Crystal record: Sc6Si2C (Fm-3m)

The starting structure is a calculated one from the Alexandria database (agm005744826).

r2SCAN: meta-GGA DFT (our DFT code), gave the structure
HSE06: hybrid DFT (our DFT code), at the r2SCAN geometry
PBEsol: plane-wave DFT (our DFT code), relaxed for itself

Computing times, on virtual CPUs of a shared AMD EPYC server
Method | k-points | One run
r2SCAN (our DFT code) | 6×6×6 | 22 s on 1 CPU
r2SCAN (VASP) | 6×6×6 | not given
PBEsol (our DFT code) | 6×6×6 | 15 s on 1 CPU
r2SCAN (our DFT code, second run) | 6×6×6 | 12 s on 1 CPU
OFR2 (VASP) | 6×6×6 | not given
HSE06 (our DFT code) | 6×6×6 | 59 s on 4 CPUs
HSE12s (our DFT code) | 6×6×6 | 54 s on 4 CPUs
One run is the wall time to compute the 9-atom cell from scratch, at fixed geometry with those k-points, plus any analysis of its bands, orbitals and charges, which differs between methods.

The formation energy's elemental references include diamond-cubic C. HSE06 tends to make a metal's bands too wide and its moments too large, so a GGA is often nearer to measurement. The density of states is a broadened average over interpolated bands, and can be 20% or more from the value at the Fermi level itself.

The crystal is cubic (Fm-3m). Its primitive cell in JSON:
{"lattice_angstrom": [[0.0, 4.3799, 4.3799], [4.3799, 0.0, 4.3799], [4.3799, 4.3799, 0.0]], "species": ["C", "Si", "Si", "Sc", "Sc", "Sc", "Sc", "Sc", "Sc"], "fractional": [[0.0, 0.0, 0.0], [0.25, 0.25, 0.25], [0.75, 0.75, 0.75], [0.7519, 0.2481, 0.2481], [0.2481, 0.7519, 0.7519], [0.2481, 0.7519, 0.2481], [0.7519, 0.2481, 0.7519], [0.2481, 0.2481, 0.7519], [0.7519, 0.7519, 0.2481]]}

At 0 K, PBEsol finds no imaginary vibration at the zone centre.

Formation energy (eV/atom): r2SCAN gives −0.603, PBEsol gives −0.581
Volume per atom (Å³): r2SCAN gives 18.67, PBEsol gives 18.11
Bulk modulus (GPa): PBEsol gives 90
Density of states at E_F (states/eV per atom): r2SCAN gives 0.96, HSE06 gives 0.81, PBEsol gives 0.94
Shear modulus (GPa): PBEsol gives 56
Debye temperature from elasticity (K): PBEsol gives 507

It has no band gap in r2SCAN, and the states at the Fermi level are mainly Sc d. It has none in HSE06 or HSE12s either.